Crystal record: LaScCuSi2 (I-4m2)

LaScCuSi2 was built from LaScRhSi2 (I-4m2) by replacing Rh by Cu.

Our DFT code relaxed the cell in r2SCAN, with our DFT code's soft PAW datasets, plane waves to 500 eV, Gaussian smearing of 0.1 eV. A copy was also relaxed with PBEsol (our DFT code).

Computing times, on virtual CPUs of a shared AMD EPYC server
Method | k-points | One run
r2SCAN (our DFT code) | 9×9×9 | 55 s on 1 CPU
PBEsol (our DFT code) | 9×9×9 | 26 s on 1 CPU
LAK (VASP) | 9×9×9 | not given
r2SCAN-L (VASP) | 9×9×9 | not given
HSE06 (our DFT code) | 7×7×7 | 46 s on 4 CPUs
HSE12s+SOC (our DFT code) | 7×7×7 | 2.5 min on 12 CPUs
One run is the wall time to compute the 5-atom cell from scratch, at fixed geometry with those k-points, plus any analysis of its bands, orbitals and charges, which differs between methods.

The plasma energy is the unscreened one, from the bands' slopes on the Fermi surface, which was sampled on a fine grid of its own, and not on the k-mesh. It is not the plasmon's energy, which is shifted by transitions between bands. Among metals that have been measured, Drude fits to optical data mostly come within 10% of such values for simple and noble metals. They are up to about 40% lower for transition metals and their compounds, and lower still for strongly correlated ones. The mean over directions is a root mean square, and can be far from the value in any one direction: here the values in the basal plane and along c differ by a factor of up to 1.6. The resistivity is only the part that phonons cause in a perfect, ordered crystal, by the Boltzmann equation with harmonic phonons and no thermal expansion. In tests, half of 74 compounds measured 1.1 to 2 times r2SCAN's value, or 1.2 to 2.1 times PBEsol's, in part from their defects. A quarter measured more, carbides often several times as much, and a few about a third less than was computed. The mean over directions is the inverse of the mean conductivity, and is near a polycrystal's value.

The crystal is tetragonal (I-4m2). Its primitive cell in fractional coordinates:
a, b, c = 4.261, 4.261, 6.263 Å; α, β, γ = 109.89°, 70.11°, 90°
Si 0.389 0.611 0.2221
Si 0.611 0.389 0.7779
Sc 0.25 0.25 0.5
Cu 0.75 0.75 0.5
La 0 0 0

Formation energy (eV/atom): r2SCAN gives −0.652, PBEsol gives −0.640
Volume per atom (Å³): r2SCAN gives 19.93, PBEsol gives 19.28
Resistivity from phonons at 300 K (mean over directions), in μΩ cm: r2SCAN gives 66.8, PBEsol gives 50.4
Drude plasma energy (mean over directions), in eV: r2SCAN gives 2.82, PBEsol gives 2.86

It has no band gap in r2SCAN. It has none in HSE06 or HSE12s+SOC either.

At 0 K, r2SCAN finds no imaginary vibration in a supercell of 135 atoms.